Relaxed structures: In2SeS

The S and Se atoms of In2SeS were arranged in different patterns on the sites that they share. All patterns used one cell of 16 atoms with 8 of these sites, and the atoms and the lattice relaxed.

In2SeS (P-6m2), P-6m2 order with 33% unlike pairs, relaxed in PBE+D3(BJ):
{"group": "P-6m2", "cell": {"a": 3.957, "c": 16.475}, "sites": [["In", "2g", 0, 0, 0.4154], ["In", "2h", "1/3", "2/3", 0.085], ["S", "2g", 0, 0, 0.1542], ["Se", "2h", "1/3", "2/3", 0.3349]]}

In2SeS (P3m1), P3m1 order with 33% unlike pairs, relaxed in PBE+D3(BJ):
{"group": "P3m1", "cell": {"a": 3.957, "c": 32.956}, "sites": [["In", "1a", 0, 0, 0.0431], ["In", "1a", 0, 0, 0.4581], ["In", "1a", 0, 0, 0.5431], ["In", "1a", 0, 0, 0.9583], ["In", "1b", "1/3", "2/3", 0.2084], ["In", "1b", "1/3", "2/3", 0.2931], ["In", "1b", "1/3", "2/3", 0.7082], ["In", "1b", "1/3", "2/3", 0.793], ["S", "1a", 0, 0, 0.8277], ["S", "1b", "1/3", "2/3", 0.0777], ["S", "1b", "1/3", "2/3", 0.4236], ["S", "1b", "1/3", "2/3", 0.5778], ["Se", "1a", 0, 0, 0.1682], ["Se", "1a", 0, 0, 0.3333], ["Se", "1a", 0, 0, 0.6681], ["Se", "1b", "1/3", "2/3", 0.9181]]}

In2SeS (P-3m1), P3m1 order with 0% unlike pairs, relaxed in PBE+D3(BJ):
{"group": "P-3m1", "cell": {"a": 3.958, "c": 16.448}, "sites": [["In", "2d", "1/3", "2/3", 0.6572], ["In", "2d", "1/3", "2/3", 0.8271], ["S", "2d", "1/3", "2/3", 0.4118], ["Se", "2d", "1/3", "2/3", 0.0921]]}

In2SeS (P-6m2), P-6m2 order with 0% unlike pairs, relaxed in PBE+D3(BJ):
{"group": "P-6m2", "cell": {"a": 3.958, "c": 32.901}, "sites": [["In", "2g", 0, 0, 0.0426], ["In", "2g", 0, 0, 0.4576], ["In", "2i", "2/3", "1/3", 0.1997], ["In", "2i", "2/3", "1/3", 0.2847], ["S", "2g", 0, 0, 0.1653], ["S", "2i", "2/3", "1/3", 0.0771], ["Se", "2g", 0, 0, 0.3251], ["Se", "2i", "2/3", "1/3", 0.4172]]}
